Relaxed structures: Ta2WGeSi5

In Ta2WGeSi5, every W atom was replaced by Ti, V or Nb. Each began in the structure of Ta2WGeSi5, and the atoms and the lattice relaxed within its symmetry.

Ta2WGeSi5 (C2), relaxed in PBEsol:
{"group": "C2", "cell": {"a": 4.73, "b": 8.274, "c": 6.541, "beta": 90.13}, "sites": [["Ge", "2b", 0, 0.836, 0.5], ["Si", "2b", 0, 0.1612, 0.5], ["Si", "4c", 0.2407, 0.0783, 0.1695], ["Si", "4c", 0.244, 0.9238, 0.8354], ["Ta", "4c", 0.2475, 0.2494, 0.8376], ["W", "2b", 0, 0.4998, 0.5]]}

Ta2VGeSi5 (C2), relaxed in PBEsol:
{"group": "C2", "cell": {"a": 4.698, "b": 8.239, "c": 6.512, "beta": 90.13}, "sites": [["Ge", "2b", 0, 0.8376, 0.5], ["Si", "2b", 0, 0.1592, 0.5], ["Si", "4c", 0.2445, 0.0773, 0.1743], ["Si", "4c", 0.2472, 0.9247, 0.8304], ["Ta", "4c", 0.2476, 0.2495, 0.839], ["V", "2b", 0, 0.5001, 0.5]]}

Ta2NbGeSi5 (C2), relaxed in PBEsol:
{"group": "C2", "cell": {"a": 4.789, "b": 8.312, "c": 6.588, "beta": 90.09}, "sites": [["Ge", "2b", 0, 0.8376, 0.5], ["Nb", "2b", 0, 0.4996, 0.5], ["Si", "2b", 0, 0.1601, 0.5], ["Si", "4c", 0.2395, 0.0788, 0.1681], ["Si", "4c", 0.2426, 0.9231, 0.8366], ["Ta", "4c", 0.2476, 0.2495, 0.8373]]}
